Relaxed structures: GdTaO4

Shear strain was applied to GdTaO4 between [010] and [100]. The strain is the decrease of the right angle between them, in hundredths of a radian. Only the atoms relaxed in the strained cells.

GdTaO4 (P2/c), +1.5% shear strain between [010] and [100], spin-polarized, relaxed in PBEsol:
{"group": "P-1", "cell": {"a": 5.149, "b": 5.331, "c": 5.474, "alpha": 89.9, "beta": 89.14, "gamma": 83.05}, "sites": [["Gd", "2i", 0.0007, 0.2507, 0.2345], ["O", "2i", 0.2512, 0.3969, 0.915], ["O", "2i", 0.253, 0.8958, 0.0845], ["O", "2i", 0.2692, 0.0094, 0.5609], ["O", "2i", 0.2706, 0.5078, 0.4386], ["Ta", "2i", 0.4982, 0.7514, 0.3088]]}

GdTaO4 (P2/c), +1.5% shear strain between [010] and [100], spin-polarized, relaxed in r2SCAN:
{"group": "P-1", "cell": {"a": 5.167, "b": 5.356, "c": 5.515, "alpha": 89.9, "beta": 89.14, "gamma": 83.33}, "sites": [["Gd", "2i", 0.0008, 0.2508, 0.2343], ["O", "2i", 0.2526, 0.3966, 0.9121], ["O", "2i", 0.2544, 0.8957, 0.0874], ["O", "2i", 0.2706, 0.0086, 0.5628], ["O", "2i", 0.2719, 0.5074, 0.4368], ["Ta", "2i", 0.4982, 0.7514, 0.3086]]}

GdTaO4 (P2/c), +1.5% shear strain between [010] and [100], spin-polarized, relaxed in HSE06:
{"group": "P-1", "cell": {"a": 5.168, "b": 5.349, "c": 5.532, "alpha": 89.9, "beta": 89.14, "gamma": 83.26}, "sites": [["Gd", "2i", 0.0009, 0.251, 0.2327], ["O", "2i", 0.252, 0.395, 0.909], ["O", "2i", 0.2539, 0.8942, 0.0911], ["O", "2i", 0.2726, 0.0049, 0.5645], ["O", "2i", 0.2738, 0.504, 0.4358], ["Ta", "2i", 0.4983, 0.7513, 0.3108]]}

GdTaO4 (P2/c), +3% shear strain between [010] and [100], spin-polarized, relaxed in PBEsol:
{"group": "P-1", "cell": {"a": 5.149, "b": 5.331, "c": 5.474, "alpha": 89.79, "beta": 88.28, "gamma": 83.05}, "sites": [["Gd", "2i", 0.0014, 0.2514, 0.2347], ["O", "2i", 0.2504, 0.3978, 0.9148], ["O", "2i", 0.254, 0.8956, 0.0842], ["O", "2i", 0.2684, 0.0104, 0.5608], ["O", "2i", 0.2713, 0.5072, 0.4383], ["Ta", "2i", 0.4963, 0.7528, 0.3086]]}

GdTaO4 (P2/c), +3% shear strain between [010] and [100], spin-polarized, relaxed in r2SCAN:
{"group": "P-1", "cell": {"a": 5.167, "b": 5.356, "c": 5.515, "alpha": 89.8, "beta": 88.28, "gamma": 83.33}, "sites": [["Gd", "2i", 0.0016, 0.2517, 0.2345], ["O", "2i", 0.2517, 0.3974, 0.9119], ["O", "2i", 0.2555, 0.8956, 0.0871], ["O", "2i", 0.2698, 0.0095, 0.5626], ["O", "2i", 0.2725, 0.5071, 0.4365], ["Ta", "2i", 0.4963, 0.7529, 0.3083]]}

GdTaO4 (P2/c), +3% shear strain between [010] and [100], spin-polarized, relaxed in HSE06:
{"group": "P-1", "cell": {"a": 5.169, "b": 5.349, "c": 5.533, "alpha": 89.8, "beta": 88.28, "gamma": 83.26}, "sites": [["Gd", "2i", 0.0018, 0.252, 0.233], ["O", "2i", 0.2511, 0.3957, 0.909], ["O", "2i", 0.255, 0.8942, 0.0912], ["O", "2i", 0.2719, 0.0056, 0.5647], ["O", "2i", 0.2743, 0.5038, 0.4359], ["Ta", "2i", 0.4966, 0.7526, 0.3106]]}

GdTaO4 (P2/c), +4.5% shear strain between [010] and [100], spin-polarized, relaxed in PBEsol:
{"group": "P-1", "cell": {"a": 5.15, "b": 5.331, "c": 5.475, "alpha": 89.69, "beta": 87.42, "gamma": 83.05}, "sites": [["Gd", "2i", 0.0022, 0.2521, 0.235], ["O", "2i", 0.2496, 0.3989, 0.9146], ["O", "2i", 0.2551, 0.8957, 0.0838], ["O", "2i", 0.2676, 0.0116, 0.5606], ["O", "2i", 0.2719, 0.5069, 0.4379], ["Ta", "2i", 0.4946, 0.7542, 0.3082]]}

GdTaO4 (P2/c), +4.5% shear strain between [010] and [100], spin-polarized, relaxed in r2SCAN:
{"group": "P-1", "cell": {"a": 5.168, "b": 5.356, "c": 5.516, "alpha": 89.69, "beta": 87.42, "gamma": 83.33}, "sites": [["Gd", "2i", 0.0024, 0.2525, 0.2349], ["O", "2i", 0.2509, 0.3984, 0.9117], ["O", "2i", 0.2566, 0.8958, 0.0867], ["O", "2i", 0.269, 0.0105, 0.5625], ["O", "2i", 0.273, 0.5071, 0.4362], ["Ta", "2i", 0.4946, 0.7544, 0.3079]]}

GdTaO4 (P2/c), +4.5% shear strain between [010] and [100], spin-polarized, relaxed in HSE06:
{"group": "P-1", "cell": {"a": 5.17, "b": 5.349, "c": 5.533, "alpha": 89.69, "beta": 87.42, "gamma": 83.26}, "sites": [["Gd", "2i", 0.0028, 0.253, 0.2335], ["O", "2i", 0.2504, 0.3968, 0.9091], ["O", "2i", 0.2562, 0.8944, 0.0912], ["O", "2i", 0.2712, 0.0064, 0.5649], ["O", "2i", 0.2747, 0.5038, 0.4359], ["Ta", "2i", 0.4949, 0.754, 0.3103]]}
